Ba2ZrTiN4 (P4mm)

The starting structure is a calculated one from the Open Quantum Materials Database.

How was it computed?
Our DFT code relaxed the cell in HSE06, with our DFT code's soft PAW datasets, plane waves to 420 eV, Gaussian smearing of 0.02 eV. That geometry also served for MN15-L (VASP). A copy was also relaxed with r2SCAN (our DFT code) and the machine-learned potential MACE-MPA-0.

Computing times, on virtual CPUs of a shared AMD EPYC server
Method | k-points | One run
HSE06 (our DFT code) | 6×6×3 | 54 s on 2 CPUs
r2SCAN (our DFT code) | 6×6×3 | 29 s on 1 CPU
MN15-L (VASP) | 6×6×3 | not given
LAK (VASP) | 6×6×3 | not given
DD-RSH-CAM (VASP) | 3×3×2 | not given
MACE-MPA-0 | n/a | under 1 s on 1 CPU
PBEsol+DMFT (w2dynamics) | 8×8×4 | not given
One run is the wall time to compute the 8-atom cell from scratch, at fixed geometry with those k-points, plus any analysis of its bands, orbitals and charges, which differs between methods. One run of DD-RSH-CAM (VASP) leaves out the run for its permittivity. DMFT's k-points and times are for primitive cells, which can have fewer atoms, and one run covers its bands and all the iterations of its loop.

MN15-L is a nonseparable meta-GGA of the Minnesota family, fitted mostly to molecules. MN15-L typically makes a semiconductor's gap 0.5 eV too narrow.

Where are the atoms?
The crystal is tetragonal (P4mm). Its primitive cell in extended XYZ format, in Å:
8
Lattice="-4.0463 0 0 0 -4.0463 0 0 0 8.2828" pbc="T T T"
N 0 0 2.94
N -2.023 -2.023 8.129
N -2.023 0 5.746
N 0 -2.023 5.746
Ti -2.023 -2.023 6.337
Zr 0 0 4.934
Ba 0 0 0.004
Ba -2.023 -2.023 2.646

What does the calculation predict?
Property | HSE06 | r2SCAN | MACE-MPA-0 | MN15-L
Band gap (eV) | 1.95 | 1.19 | n/a | 1.36
Formation energy (eV/atom) | −1.376 | −1.526 | −1.298 | n/a
Volume per atom (Å³) | 16.95 | 17.11 | 17.61 | n/a
Bulk modulus (GPa) | n/a | n/a | 98 | n/a
Harmonic-mean electron mass (m_e) | n/a | 0.334 | n/a | 0.326
Harmonic-mean hole mass (m_e) | n/a | 0.56 | n/a | 0.54

In HSE06 the gap is direct. Local-orbital LDA in the program SIESTA disagrees on the band gap, giving 0.60 eV. LDA in our DFT code disagrees on the band gap, giving 0.66 eV. Dynamical mean-field theory (PBEsol+DMFT in w2dynamics; U = 4.6 eV and J = 0.57 eV on Ti d; a static U of 6 eV on N p) describes the paramagnet at 600 K. Such results depend on U and J, and a gap is typically 0.6 eV off. The paramagnet is an insulator, whose states are 2% Ti d just below the gap and 54% just above. It has a gap of about 1.6 eV and no large unscreened d moment.

What is known of its stability?
At 0 K, HSE06 finds no imaginary vibration at the zone centre.